Crystal record: LiNi3F7 (C2/c)

The starting structure is that of NaCu3F7 (C2/c), with Cu replaced by Ni, and Na replaced by Li.

Method
VASP relaxed the atoms and the lattice in PBE+U, with PBE PAW potentials (Li_sv, F, Ni_pv), a 520 eV cutoff, Gaussian smearing of 0.05 eV, U = 6.2 eV on Ni d and 4×4×4 k-points along the computed cell's own vectors. r2SCAN was run once at that geometry, with no U, from the same starting spins. The spins are collinear and spin–orbit coupling is left out, so no moment has an orbital part. An atom's moment is the part within a sphere round it, so the atoms' moments needn't add up to the cell's. In a test, such moments on V to Ni lay typically 0.2 to 0.4 μB from measured ordered moments. In a test, a search of spin orders like the one below ended with antiparallel spins for three in four known antiferromagnets, and with parallel ones for seven in eight ferromagnets.

Computing times, on virtual CPUs of a shared Intel Xeon server
Method | k-points | Work | Runs | Total CPU time
PBE+U (VASP) | 4×4×4 | 1 cell of 22 atoms, relaxed | 6 | 19 h
r2SCAN (VASP) | 4×4×4 | 1 cell of 22 atoms, fixed geometry | 1 | 5 h
A total includes any relaxation, mostly from another method's geometry, and further runs for band edges, spin states, other properties or references, whose cells and meshes can differ.

A machine-learned potential finds that the relaxed structure, once disturbed, distorts and gains about 33 meV per atom or more. The PBE+U formation energy is against the pure elements, each relaxed by the same method but with no U on Ni. It includes the fitted corrections of Wang et al. (2021) that the Materials Project uses: −0.462 eV for each F and −2.541 eV for each Ni. In a test on known compounds, such values lay typically 0.05 eV per atom from measured enthalpies, and over 0.18 in one case of ten. It doesn't show whether the crystal is stable against other compounds.

Structure
The crystal is monoclinic (C2/c). Its 22-atom cell in extended XYZ format, in Å:
22
Lattice="6.0282 -3.5415 -0.2174 6.0282 3.5415 -0.2174 -3.7375 0 6.1007" pbc="T T T"
Li 6.028 0 -0.217
Li 4.159 0 2.833
F 5.094 -2.78 1.308
F 3.225 2.78 4.358
F 3.741 -0.094 0.502
F 6.446 -0.094 2.113
F 4.578 0.094 5.164
F 1.873 0.094 3.553
F 7.34 2.237 0.742
F 2.848 2.237 1.873
F 1.215 1.923 5.729
F 5.235 1.923 2.987
F 7.104 -1.923 -0.063
F 3.084 -1.923 2.679
F 5.471 -2.237 3.793
F 0.979 -2.237 4.924
Ni 1.145 -1.771 2.942
Ni 3.014 1.771 -0.109
Ni -1.869 0 3.05
Ni 0 0 0
Ni 1.145 1.771 2.942
Ni 3.014 -1.771 -0.109

Spin moments in μB, in the same order of atoms:
PBE+U: 0.00 0.00 −0.01 −0.01 0.00 0.00 0.00 0.00 −0.02 0.02 0.00 0.04 0.00 0.04 0.02 −0.02 1.84 1.84 1.83 −1.83 −1.84 −1.84
r2SCAN: 0.00 0.00 −0.02 −0.02 0.00 0.00 0.00 0.00 −0.03 0.03 −0.01 0.06 −0.01 0.06 0.03 −0.03 1.75 1.75 1.74 −1.74 −1.76 −1.76

Results
Property | Method and value
Net spin moment of the 22-atom cell | PBE+U gives 0.00 μB, r2SCAN gives 0.01 μB
Formation energy | PBE+U gives −2.376 eV/atom
Volume | PBE+U gives 11.58 Å³ per atom

In PBE+U the state given has antiparallel spins that cancel, and a gap at the computed k-points. Its spins started with sizes of 3 μB on Ni. The crystal was first relaxed from a start with parallel spins, and two other patterns of signs were then tried at that geometry. The lower lay 6 meV per atom of Ni below the first state, so it was relaxed in its turn and is the one given. The first had parallel spins, with a net moment of 12.00 μB for this cell. So small a difference leaves the true order open. The relaxation kept the symmetry of the atoms and their starting spins. Any distortions of under 0.02 Å were then averaged out.